Crystal record: MgSiBi2 (P3m1)

MgSiBi2 was built from CdSiBi2 (P3m1; itself made from GaN by substitution) by replacing Cd by Mg.

We optimised the atoms and lattice with plane-wave PBEsol in GPAW, keeping the symmetry.

Computing times, on virtual CPUs of a shared server
Method | k-points | One run
PBEsol (GPAW) | 10×10×5 | 81 s on 2 CPUs
r2SCAN+rVV10 (VASP) | 10×10×5 | not given
One run is the wall time to compute the 4-atom cell from scratch, at fixed geometry with those k-points, plus any analysis of its bands, orbitals and charges, which differs between methods.

A machine-learned potential finds that this structure, once disturbed, distorts and gains at least 60 meV per atom. The density of states is a broadened average over interpolated bands, and can be 20% or more from the value at the Fermi level itself. The Fermi velocity is from interpolated bands, which at times puts it 10 to 20% too low.

The crystal is trigonal (P3m1). Its primitive cell in extended XYZ format, in Å:
4
Lattice="4.4994 0 0 -2.2497 3.8966 0 0 0 7.5756" pbc="T T T"
Si 0 0 3.928
Mg 2.25 1.299 7.492
Bi 0 0 6.537
Bi 2.25 1.299 2.876

Property | PBEsol
Formation energy (eV/atom) | 0.263
Volume per atom (Å³) | 33.20
Density of states at E_F (states/eV per atom) | 0.46
Mean Fermi velocity (10⁵ m/s) | 3.5

It has no band gap in PBEsol, and the states at the Fermi level are mainly Bi p. The machine-learned potential MACE-MPA-0 has no result, as it relaxes the crystal to another structure.

In PBEsol it is unstable against its elements.